Relaxed structures: LaY2ScO6

One point defect at a time was put into LaY2ScO6: Sc-on-Y antisite (site 2 of 2); Y-on-La antisite. The perfect cell has 40 atoms. Its lattice was held, and the atoms relaxed.

A neutral Sc-on-Y antisite (site 2 of 2) in LaY2ScO6 (R3), 40-atom cell, relaxed in PBE (VASP):
{"group": "R3", "cell": {"a": 11.637, "c": 14.809}, "sites": [["La", "3a", 0, 0, 0.1303], ["La", "9b", 0.0048, 0.5027, 0.1252], ["O", "9b", 0.0042, 0.3173, 0.5866], ["O", "9b", 0.0043, 0.8159, 0.5876], ["O", "9b", 0.015, 0.1467, 0.7528], ["O", "9b", 0.0185, 0.7058, 0.089], ["O", "9b", 0.0202, 0.8605, 0.2567], ["O", "9b", 0.021, 0.2078, 0.0882], ["O", "9b", 0.1718, 0.1532, 0.9198], ["O", "9b", 0.1753, 0.0386, 0.419], ["Sc", "3a", 0, 0, 0.354], ["Sc", "3a", 0, 0, 0.855], ["Sc", "9b", 0.0007, 0.5008, 0.8564], ["Y", "3a", 0, 0, 0.6383], ["Y", "9b", 0.1663, 0.3338, 0.6869], ["Y", "9b", 0.1681, 0.8306, 0.9726]]}

A neutral Y-on-La antisite in LaY2ScO6 (R3), 40-atom cell, relaxed in PBE (VASP):
{"group": "R3", "cell": {"a": 11.637, "c": 14.809}, "sites": [["La", "9b", 0.1668, 0.8311, 0.4606], ["O", "9b", 0.0032, 0.8153, 0.5872], ["O", "9b", 0.0042, 0.3191, 0.5873], ["O", "9b", 0.013, 0.856, 0.2527], ["O", "9b", 0.0172, 0.6465, 0.7533], ["O", "9b", 0.0194, 0.1912, 0.0877], ["O", "9b", 0.0215, 0.1493, 0.754], ["O", "9b", 0.1739, 0.1526, 0.917], ["O", "9b", 0.1821, 0.4772, 0.0873], ["Sc", "3a", 0, 0, 0.8558], ["Sc", "9b", 0.003, 0.5015, 0.8551], ["Y", "3a", 0, 0, 0.1397], ["Y", "3a", 0, 0, 0.3574], ["Y", "3a", 0, 0, 0.6394], ["Y", "9b", 0.0009, 0.5015, 0.6386], ["Y", "9b", 0.1684, 0.3378, 0.6883]]}
